Relaxed structures: PtZnAl4

A uniaxial stress strained PtZnAl4 along [001]. Positive strain is tensile. The atoms and the rest of the lattice relaxed, so that the only stress is the imposed one.

PtZnAl4 (I422), -1.6% uniaxial strain along [001], relaxed in LDA (VASP):
{"group": "I422", "cell": {"a": 6.152, "c": 4.887}, "sites": [["Al", "8j", 0.1524, 0.3476, 0.25], ["Pt", "2b", 0, 0, 0.5], ["Zn", "2a", 0, 0, 0]]}

PtZnAl4 (I422), -0.8% uniaxial strain along [001], relaxed in LDA (VASP):
{"group": "I422", "cell": {"a": 6.139, "c": 4.927}, "sites": [["Al", "8j", 0.1527, 0.3473, 0.25], ["Pt", "2b", 0, 0, 0.5], ["Zn", "2a", 0, 0, 0]]}

PtZnAl4 (I422), +0.8% uniaxial strain along [001], relaxed in LDA (VASP):
{"group": "I422", "cell": {"a": 6.112, "c": 5.007}, "sites": [["Al", "8j", 0.1533, 0.3467, 0.25], ["Pt", "2b", 0, 0, 0.5], ["Zn", "2a", 0, 0, 0]]}

PtZnAl4 (I422), +1.6% uniaxial strain along [001], relaxed in LDA (VASP):
{"group": "I422", "cell": {"a": 6.097, "c": 5.046}, "sites": [["Al", "8j", 0.1538, 0.3462, 0.25], ["Pt", "2b", 0, 0, 0.5], ["Zn", "2a", 0, 0, 0]]}

PtZnAl4 (I422), +1.6% uniaxial strain along [001], other dimensions held, relaxed in LDA (VASP):
{"group": "I422", "cell": {"a": 6.126, "c": 5.046}, "sites": [["Al", "8j", 0.1536, 0.3464, 0.25], ["Pt", "2b", 0, 0, 0.5], ["Zn", "2a", 0, 0, 0]]}
